Relaxed structures: CaO2

Films of CaO2 with (010) faces were cut to different thicknesses. Each has the bulk's composition, and bare surfaces. The in-plane lattice was held at the bulk's, and all atoms relaxed.

CaO2 (C2/c), relaxed in HSE06 (our DFT code):
{"group": "C2/c", "cell": {"a": 7.106, "b": 3.566, "c": 6.687, "beta": 118.66}, "sites": [["Ca", "4e", 0, 0.1589, 0.75], ["O", "8f", 0.1672, 0.3424, 0.5178]]}

CaO2 (C2/c), relaxed in PBEsol (our DFT code):
{"group": "C2/c", "cell": {"a": 7.018, "b": 3.546, "c": 6.648, "beta": 118.63}, "sites": [["Ca", "4e", 0, 0.1568, 0.75], ["O", "8f", 0.1663, 0.3448, 0.5197]]}

The (010) surface of CaO2 (C2/c), 3.5 Å film, relaxed in HSE06 (our DFT code):
12
Lattice="7.0443 0.0265 0 -3.1342 5.9072 0 0 0 15.445" pbc="T T F"
O -0.59 3.707 6.771
O 2.932 3.72 6.771
O -0.589 5.167 6.771
O 2.933 5.181 6.771
Ca -0.784 1.477 7.5
Ca 2.739 1.49 7.5
Ca -2.351 4.43 7.945
Ca 1.171 4.444 7.945
O 0.977 0.753 8.674
O 4.499 0.766 8.674
O 0.978 2.214 8.674
O 4.5 2.227 8.674

The (010) surface of CaO2 (C2/c), 3.5 Å film, relaxed in PBEsol (our DFT code):
12
Lattice="6.9809 -0.0002 0 -3.1283 5.8659 0 0 0 15.445" pbc="T T F"
O -0.6 3.664 6.761
O 2.891 3.664 6.761
O -0.603 5.135 6.761
O 2.888 5.135 6.761
Ca -0.782 1.466 7.494
Ca 2.708 1.466 7.494
Ca -2.346 4.399 7.951
Ca 1.144 4.399 7.951
O 0.965 0.731 8.684
O 4.455 0.731 8.684
O 0.962 2.202 8.684
O 4.452 2.202 8.684

The (010) surface of CaO2 (C2/c), 3.5 Å film, relaxed in r2SCAN (our DFT code):
12
Lattice="7.0137 0.0143 0 -3.1309 5.9129 0 0 0 15.445" pbc="T T F"
O -0.595 3.698 6.766
O 2.912 3.705 6.766
O -0.595 5.179 6.766
O 2.912 5.186 6.766
Ca -0.783 1.478 7.485
Ca 2.724 1.485 7.485
Ca -2.348 4.435 7.96
Ca 1.159 4.442 7.96
O 0.971 0.741 8.679
O 4.477 0.748 8.679
O 0.971 2.222 8.679
O 4.478 2.229 8.679

The (010) surface of CaO2 (C2/c), 3.5 Å film, relaxed in WC (SIESTA):
12
Lattice="7.0158 -0.0196 0 -3.16 5.8769 0 0 0 15.445" pbc="T T F"
O 2.895 3.648 6.744
O -0.613 3.657 6.744
O -0.619 5.148 6.744
O 2.889 5.138 6.744
Ca -0.79 1.469 7.501
Ca 2.718 1.459 7.501
Ca -2.37 4.408 7.944
Ca 1.138 4.398 7.944
O 0.967 0.719 8.701
O 4.475 0.709 8.701
O 0.961 2.21 8.701
O 4.469 2.2 8.701

The (010) surface of CaO2 (C2/c), 5.3 Å film, relaxed in HSE06 (our DFT code):
18
Lattice="7.0443 0.0265 0 -3.1342 5.9072 0 0 0 17.2177" pbc="T T F"
Ca -0.784 1.477 6.585
O -0.494 3.654 6.873
O 2.837 5.233 6.873
O 2.863 3.801 7.101
O -0.521 5.086 7.101
Ca 2.739 1.49 7.335
O 0.664 0.993 8.174
O 4.813 1.987 8.174
Ca -2.351 4.43 8.533
Ca 1.171 4.444 8.685
O 4.186 1.006 9.043
O 1.291 1.974 9.043
Ca -0.784 1.477 9.882
O -0.659 3.788 10.116
O 3.002 5.099 10.116
O 3.028 3.668 10.345
O -0.685 5.22 10.345
Ca 2.739 1.49 10.632

The (010) surface of CaO2 (C2/c), 5.3 Å film, relaxed in PBEsol (our DFT code):
18
Lattice="6.9809 -0.0002 0 -3.1283 5.8659 0 0 0 17.2177" pbc="T T F"
Ca -0.782 1.466 6.588
O -0.515 3.619 6.879
O 2.804 5.18 6.879
O 2.816 3.748 7.11
O -0.528 5.051 7.11
Ca 2.708 1.466 7.348
O 0.638 0.953 8.172
O 4.779 1.98 8.172
Ca -2.346 4.399 8.533
Ca 1.144 4.399 8.685
O 4.128 0.953 9.046
O 1.289 1.98 9.046
Ca -0.782 1.466 9.869
O -0.674 3.748 10.108
O 2.963 5.051 10.108
O 2.975 3.619 10.339
O -0.687 5.18 10.339
Ca 2.708 1.466 10.63

The (010) surface of CaO2 (C2/c), 5.3 Å film, relaxed in r2SCAN (our DFT code):
18
Lattice="7.0137 0.0143 0 -3.1309 5.9129 0 0 0 17.2177" pbc="T T F"
Ca -0.783 1.478 6.578
O -0.501 3.65 6.892
O 2.818 5.233 6.892
O 2.842 3.781 7.096
O -0.525 5.102 7.096
Ca 2.724 1.485 7.337
O 0.648 0.971 8.172
O 4.8 1.999 8.172
Ca -2.348 4.435 8.535
Ca 1.159 4.442 8.683
O 4.155 0.978 9.046
O 1.293 1.992 9.046
Ca -0.783 1.478 9.88
O -0.665 3.774 10.122
O 2.982 5.109 10.122
O 3.006 3.657 10.326
O -0.689 5.226 10.326
Ca 2.724 1.485 10.64

The (010) surface of CaO2 (C2/c), 5.3 Å film, relaxed in WC (SIESTA):
18
Lattice="7.0158 -0.0196 0 -3.16 5.8769 0 0 0 17.2177" pbc="T T F"
Ca -0.79 1.469 6.58
O -0.506 3.615 6.881
O 2.782 5.181 6.881
O 2.839 3.734 7.101
O -0.563 5.062 7.101
Ca 2.718 1.459 7.349
O 0.63 0.934 8.163
O 4.806 1.985 8.163
Ca -2.37 4.408 8.558
Ca 1.138 4.398 8.66
O 4.138 0.924 9.054
O 1.298 1.995 9.054
Ca -0.79 1.469 9.869
O -0.669 3.743 10.117
O 2.945 5.052 10.117
O 3.002 3.605 10.337
O -0.726 5.191 10.337
Ca 2.718 1.459 10.637

The (010) surface of CaO2 (C2/c), 7.1 Å film, relaxed in HSE06 (our DFT code):
24
Lattice="7.0443 0.0265 0 -3.1342 5.9072 0 0 0 18.9905" pbc="T T F"
Ca -0.784 1.477 6.763
O 2.925 3.704 6.833
O -0.582 5.183 6.833
O -0.603 3.731 6.878
O 2.946 5.157 6.878
Ca 2.739 1.49 7.509
Ca 1.171 4.444 8.157
O 0.658 0.968 8.302
O 4.819 2.012 8.302
Ca -2.351 4.43 8.356
O 4.296 0.899 9.083
O 1.181 2.081 9.083
O 2.729 3.852 9.907
O -0.386 5.035 9.907
Ca -0.784 1.477 10.634
O -0.909 3.922 10.688
O 3.252 4.965 10.688
Ca 2.739 1.49 10.834
Ca 1.171 4.444 11.482
O 0.964 0.777 12.113
O 4.513 2.203 12.113
O 4.492 0.75 12.158
O 0.985 2.23 12.158
Ca -2.351 4.43 12.228

The (010) surface of CaO2 (C2/c), 7.1 Å film, relaxed in PBEsol (our DFT code):
24
Lattice="6.9809 -0.0002 0 -3.1283 5.8659 0 0 0 18.9905" pbc="T T F"
Ca -0.782 1.466 6.771
O 2.894 3.645 6.854
O -0.629 3.696 6.889
O 2.918 5.103 6.889
O -0.605 5.153 6.854
Ca 2.708 1.466 7.533
Ca 1.144 4.399 8.163
O 0.625 0.948 8.327
O 4.792 1.984 8.327
Ca -2.346 4.399 8.409
O 4.255 0.849 9.106
O 1.161 2.084 9.106
O 2.691 3.782 9.884
O -0.403 5.017 9.884
Ca -0.782 1.466 10.582
O -0.939 3.881 10.664
O 3.227 4.917 10.664
Ca 2.708 1.466 10.827
Ca 1.144 4.399 11.458
O 4.458 0.712 12.137
O 0.935 0.763 12.101
O 0.959 2.22 12.137
O 4.482 2.17 12.101
Ca -2.346 4.399 12.219

The (010) surface of CaO2 (C2/c), 7.1 Å film, relaxed in r2SCAN (our DFT code):
24
Lattice="7.0137 0.0143 0 -3.1309 5.9129 0 0 0 18.9905" pbc="T T F"
Ca -0.783 1.478 6.764
O 2.917 3.685 6.847
O -0.6 5.199 6.847
O -0.623 3.727 6.89
O 2.94 5.156 6.89
Ca 2.724 1.485 7.524
Ca 1.159 4.442 8.156
O 0.632 0.958 8.332
O 4.816 2.013 8.332
Ca -2.348 4.435 8.415
O 4.277 0.861 9.096
O 1.171 2.11 9.096
O 2.712 3.818 9.894
O -0.394 5.066 9.894
Ca -0.783 1.478 10.576
O -0.933 3.914 10.658
O 3.25 4.97 10.658
Ca 2.724 1.485 10.834
Ca 1.159 4.442 11.466
O 4.483 0.729 12.143
O 0.943 0.771 12.1
O 0.965 2.242 12.143
O 4.506 2.2 12.1
Ca -2.348 4.435 12.226

The (010) surface of CaO2 (C2/c), 7.1 Å film, relaxed in WC (SIESTA):
24
Lattice="7.0158 -0.0196 0 -3.16 5.8769 0 0 0 18.9905" pbc="T T F"
Ca -0.79 1.469 6.763
O 2.893 3.622 6.834
O -0.617 5.173 6.834
O -0.653 3.7 6.892
O 2.929 5.096 6.892
Ca 2.718 1.459 7.543
Ca 1.138 4.398 8.155
O 0.616 0.946 8.331
O 4.82 1.973 8.331
Ca -2.37 4.408 8.425
O 4.278 0.817 9.12
O 1.158 2.102 9.12
O 2.698 3.756 9.87
O -0.422 5.04 9.87
Ca -0.79 1.469 10.566
O -0.964 3.885 10.66
O 3.24 4.911 10.66
Ca 2.718 1.459 10.835
Ca 1.138 4.398 11.448
O 0.927 0.761 12.098
O 4.509 2.158 12.098
O 4.473 0.684 12.157
O 0.963 2.235 12.157
Ca -2.37 4.408 12.227

The (010) surface of CaO2 (C2/c), 8.9 Å film, relaxed in HSE06 (our DFT code):
30
Lattice="7.0443 0.0265 0 -3.1342 5.9072 0 0 0 20.7633" pbc="T T F"
Ca -0.784 1.477 6.605
O 2.854 3.734 6.83
O -0.511 5.153 6.83
O -0.517 3.703 6.872
O 2.86 5.184 6.872
Ca 2.739 1.49 7.329
O 0.645 0.977 8.178
O 4.832 2.003 8.178
Ca -2.351 4.43 8.223
Ca 1.171 4.444 8.446
O 4.221 0.934 8.957
O 1.256 2.046 8.957
O 3.02 3.894 9.902
O -0.677 4.993 9.902
Ca -0.784 1.477 10.072
Ca 2.739 1.49 10.691
O -0.503 3.881 10.861
O 2.846 5.006 10.861
O 0.699 0.921 11.806
O 4.778 2.059 11.806
Ca -2.351 4.43 12.317
Ca 1.171 4.444 12.541
O 4.167 0.991 12.586
O 1.31 1.989 12.586
Ca -0.784 1.477 13.435
O -0.668 3.721 13.934
O 3.005 3.716 13.891
O -0.662 5.171 13.891
O 3.011 5.166 13.934
Ca 2.739 1.49 14.158

The (010) surface of CaO2 (C2/c), 8.9 Å film, relaxed in PBEsol (our DFT code):
30
Lattice="6.9809 -0.0002 0 -3.1283 5.8659 0 0 0 20.7633" pbc="T T F"
Ca -0.782 1.466 6.623
O 2.811 3.68 6.846
O -0.523 5.119 6.846
O -0.53 3.665 6.875
O 2.819 5.134 6.875
Ca 2.708 1.466 7.347
O 0.625 0.946 8.193
O 4.792 1.987 8.193
Ca -2.346 4.399 8.241
Ca 1.144 4.399 8.447
O 4.168 0.888 8.976
O 1.249 2.045 8.976
O 2.971 3.842 9.892
O -0.682 4.957 9.892
Ca -0.782 1.466 10.068
Ca 2.708 1.466 10.695
O -0.52 3.842 10.871
O 2.808 4.957 10.871
O 0.677 0.888 11.788
O 4.739 2.045 11.788
Ca -2.346 4.399 12.316
Ca 1.144 4.399 12.523
O 4.115 0.946 12.57
O 1.302 1.987 12.57
Ca -0.782 1.466 13.417
O -0.68 3.68 13.917
O 2.96 3.665 13.888
O -0.672 5.134 13.888
O 2.968 5.119 13.917
Ca 2.708 1.466 14.14

The (010) surface of CaO2 (C2/c), 8.9 Å film, relaxed in r2SCAN (our DFT code):
30
Lattice="7.0137 0.0143 0 -3.1309 5.9129 0 0 0 20.7633" pbc="T T F"
Ca -0.783 1.478 6.615
O -0.502 3.689 6.919
O 2.813 3.727 6.866
O -0.495 5.157 6.866
O 2.82 5.195 6.919
Ca 2.724 1.485 7.337
O 0.636 0.953 8.189
O 4.812 2.018 8.189
Ca -2.348 4.435 8.225
Ca 1.159 4.442 8.542
O 4.185 0.923 8.974
O 1.264 2.048 8.974
O 3.066 3.854 9.945
O -0.748 5.03 9.945
Ca -0.783 1.478 10.054
Ca 2.724 1.485 10.709
O -0.441 3.847 10.818
O 2.759 5.037 10.818
O 0.678 0.916 11.789
O 4.77 2.055 11.789
Ca -2.348 4.435 12.221
Ca 1.159 4.442 12.538
O 4.143 0.96 12.574
O 1.305 2.011 12.574
Ca -0.783 1.478 13.426
O 3.004 3.696 13.845
O -0.687 5.187 13.845
O -0.694 3.72 13.898
O 3.012 5.164 13.898
Ca 2.724 1.485 14.149

The (010) surface of CaO2 (C2/c), 8.9 Å film, relaxed in WC (SIESTA):
30
Lattice="7.0158 -0.0196 0 -3.16 5.8769 0 0 0 20.7633" pbc="T T F"
Ca -0.79 1.469 6.61
O 2.817 3.663 6.832
O -0.542 5.132 6.832
O -0.541 3.663 6.879
O 2.816 5.133 6.879
Ca 2.718 1.459 7.344
O 0.619 0.937 8.186
O 4.816 1.982 8.186
Ca -2.37 4.408 8.248
Ca 1.138 4.398 8.444
O 4.178 0.865 8.981
O 1.257 2.054 8.981
O 2.972 3.824 9.891
O -0.697 4.972 9.891
Ca -0.79 1.469 10.062
Ca 2.718 1.459 10.701
O -0.535 3.834 10.872
O 2.811 4.962 10.872
O 0.671 0.875 11.782
O 4.765 2.044 11.782
Ca -2.37 4.408 12.319
Ca 1.138 4.398 12.515
O 4.127 0.927 12.578
O 1.309 1.992 12.578
Ca -0.79 1.469 13.42
O -0.69 3.673 13.932
O 2.967 3.653 13.884
O -0.691 5.143 13.884
O 2.966 5.123 13.932
Ca 2.718 1.459 14.153
